Tetragonal GeSeS from first principles

GeSeS was modelled from GeS2 (P42/nmc) by making a 2 + 2 superlattice of S and Se (001) planes.

r2SCAN+D3(BJ): meta-GGA DFT (VASP), gave the structure
G0W0@HSE06: many-body GW (VASP), at the r2SCAN+D3(BJ) geometry
rev-vdW-DF2: plane-wave DFT (VASP), relaxed for itself

Computing times, on virtual CPUs of a shared Intel Xeon server
Method | k-points | One run
r2SCAN+D3(BJ) (VASP) | 12×12×4 | 2.5 min on 2 CPUs
rev-vdW-DF2 (VASP) | 12×12×4 | 2 min on 2 CPUs
r2SCAN (VASP) | 12×12×4 | 3.4 min on 1 CPU
TASK (VASP) | 12×12×4 | 6.8 min on 1 CPU
HSE06+D3(BJ) (VASP) | 7×7×2 | 8.2 min on 16 CPUs
HSEsol (VASP) | 7×7×2 | 4.2 min on 16 CPUs
G0W0@HSE06 (VASP) | 5×5×2 | 45 min on 16 CPUs
evGW0@r2SCAN (VASP) | 4×4×1 | 7 min on 6 CPUs
RPA@r2SCAN (VASP) | n/a | 3.2 h on 16 CPUs
One run is the wall time to compute the 6-atom cell from scratch, at fixed geometry with those k-points, plus any analysis of its bands, orbitals and charges, which differs between methods. The RPA's time for a cell covers about twenty starts of its program, on the primitive cell and several k-meshes, which count as one run.

The G0W0@HSE06 gap is rough, as its basis and k-mesh aren't fully converged. The formation energy's elemental references include the S8 molecule. Optical values are for the mean permittivity over polarisations, from direct transitions, broadened by 0.1 eV or more, and lack excitons, local fields and phonons. They have a k-mesh of their own (22×22×8), which can leave them a few per cent off. For G0W0@HSE06 they come from the transitions of r2SCAN+D3(BJ), all moved by the difference between the direct gaps, which can jump by a few tenths of an eV where that gap changes its k-point or its bands. The onset of absorption is not the band gap. In tests on known crystals, it was typically 23% too low in PBEsol and 8% too low in r2SCAN.

The crystal is tetragonal (P-4m2). Its primitive cell in extended XYZ format, in Å:
6
Lattice="3.5736 0 0 0 3.5736 0 0 0 11.1962" pbc="T T T"
Se 1.787 0 9.66
Se 0 1.787 1.536
S 0 1.787 6.978
S 1.787 0 4.218
Ge 0 0 5.598
Ge 1.787 1.787 0

Band gap (eV): r2SCAN+D3(BJ) gives 0.35, G0W0@HSE06 gives 1.66, rev-vdW-DF2 gives 0.00
Formation energy (eV/atom): r2SCAN+D3(BJ) gives −0.342, rev-vdW-DF2 gives −0.280
Volume per atom (Å³): r2SCAN+D3(BJ) gives 23.83, rev-vdW-DF2 gives 23.91
Onset of strong absorption (10 per μm), in eV: r2SCAN+D3(BJ) gives 3.23, G0W0@HSE06 gives 4.17

In r2SCAN+D3(BJ) the valence edge is mainly Se p; the conduction edge is mainly Ge s and S p. The self-consistent evGW0@r2SCAN in the program VASP gives a band gap of 1.48 eV.

At 0 K, the machine-learned potential PET-OMat-S+D3(BJ) finds no imaginary vibration in a supercell of 24 atoms. The RPA's numerical error is about 5 meV per atom in a crystal with a clear gap and 15 in one without, or at times three times that, so it doesn't resolve smaller differences. In RPA@r2SCAN (VASP), at the r2SCAN+D3(BJ) geometry, this crystal's formation energy from the elements is −0.372 eV/atom.